Relaxed structures: BaSrAu4

In BaSrAu4, a fraction x of the Ba atoms was replaced by Ca. Every composition used one cell of 12 atoms with 2 of these sites, and the atoms and the lattice relaxed.

BaSrAu4 (C2/m), relaxed in r2SCAN:
{"group": "C2/m", "cell": {"a": 9.614, "b": 8.099, "c": 4.755, "beta": 119.33}, "sites": [["Au", "8j", 0.1651, 0.2603, 0.666], ["Ba", "2a", 0, 0, 0], ["Sr", "2b", 0, 0.5, 0]]}

BaSrAu4 (C2/m), relaxed in PBEsol:
{"group": "C2/m", "cell": {"a": 9.516, "b": 7.923, "c": 4.72, "beta": 119.53}, "sites": [["Au", "8j", 0.1656, 0.2611, 0.6662], ["Ba", "2a", 0, 0, 0], ["Sr", "2b", 0, 0.5, 0]]}

BaSrAu4 (C2/m), relaxed in r2SCAN+D3(BJ)-ATM:
{"group": "C2/m", "cell": {"a": 9.591, "b": 7.997, "c": 4.751, "beta": 119.44}, "sites": [["Au", "8j", 0.1654, 0.2605, 0.6661], ["Ba", "2a", 0, 0, 0], ["Sr", "2b", 0, 0.5, 0]]}

BaSrAu4 (C2/m), relaxed in HSE06:
{"group": "C2/m", "cell": {"a": 9.654, "b": 8.16, "c": 4.795, "beta": 119.51}, "sites": [["Au", "8j", 0.1656, 0.259, 0.6664], ["Ba", "2a", 0, 0, 0], ["Sr", "2b", 0, 0.5, 0]]}

BaSrAu4 (C2/m), relaxed in HISS:
{"group": "C2/m", "cell": {"a": 9.648, "b": 8.184, "c": 4.794, "beta": 119.55}, "sites": [["Au", "8j", 0.1657, 0.2589, 0.6663], ["Ba", "2a", 0, 0, 0], ["Sr", "2b", 0, 0.5, 0]]}

BaCaSr2Au8 (C2/m), relaxed in PBEsol:
{"group": "C2/m", "cell": {"a": 9.483, "b": 7.602, "c": 9.304, "beta": 119.01}, "sites": [["Au", "8j", 0.1626, 0.2219, 0.8365], ["Au", "8j", 0.1666, 0.2387, 0.3292], ["Ba", "2d", 0, 0.5, 0.5], ["Ca", "2a", 0, 0, 0], ["Sr", "2b", 0, 0.5, 0], ["Sr", "2c", 0, 0, 0.5]]}

BaCaSr2Au8 (C2/m), relaxed in r2SCAN+D3(BJ)-ATM:
{"group": "C2/m", "cell": {"a": 9.558, "b": 7.688, "c": 9.311, "beta": 118.68}, "sites": [["Au", "8j", 0.1609, 0.2245, 0.8366], ["Au", "8j", 0.1662, 0.2396, 0.3285], ["Ba", "2d", 0, 0.5, 0.5], ["Ca", "2a", 0, 0, 0], ["Sr", "2b", 0, 0.5, 0], ["Sr", "2c", 0, 0, 0.5]]}

BaCaSr2Au8 (C2/m), relaxed in HSE06:
{"group": "C2/m", "cell": {"a": 9.612, "b": 7.84, "c": 9.465, "beta": 119.24}, "sites": [["Au", "8j", 0.1633, 0.2301, 0.836], ["Au", "8j", 0.1662, 0.2413, 0.3293], ["Ba", "2d", 0, 0.5, 0.5], ["Ca", "2a", 0, 0, 0], ["Sr", "2b", 0, 0.5, 0], ["Sr", "2c", 0, 0, 0.5]]}

BaCaSr2Au8 (C2/m), relaxed in HISS:
{"group": "C2/m", "cell": {"a": 9.613, "b": 7.859, "c": 9.472, "beta": 119.34}, "sites": [["Au", "8j", 0.1636, 0.231, 0.8358], ["Au", "8j", 0.166, 0.2417, 0.3294], ["Ba", "2d", 0, 0.5, 0.5], ["Ca", "2a", 0, 0, 0], ["Sr", "2b", 0, 0.5, 0], ["Sr", "2c", 0, 0, 0.5]]}

CaSrAu4 (C2/m), relaxed in r2SCAN:
{"group": "C2/m", "cell": {"a": 9.509, "b": 7.477, "c": 4.632, "beta": 119.04}, "sites": [["Au", "8j", 0.1642, 0.2294, 0.6645], ["Ca", "2a", 0, 0, 0], ["Sr", "2b", 0, 0.5, 0]]}

CaSrAu4 (C2/m), relaxed in PBEsol:
{"group": "C2/m", "cell": {"a": 9.434, "b": 7.321, "c": 4.599, "beta": 119.01}, "sites": [["Au", "8j", 0.1646, 0.2251, 0.665], ["Ca", "2a", 0, 0, 0], ["Sr", "2b", 0, 0.5, 0]]}

CaSrAu4 (C2/m), relaxed in r2SCAN+D3(BJ)-ATM:
{"group": "C2/m", "cell": {"a": 9.498, "b": 7.39, "c": 4.615, "beta": 119.02}, "sites": [["Au", "8j", 0.1641, 0.2284, 0.6642], ["Ca", "2a", 0, 0, 0], ["Sr", "2b", 0, 0.5, 0]]}
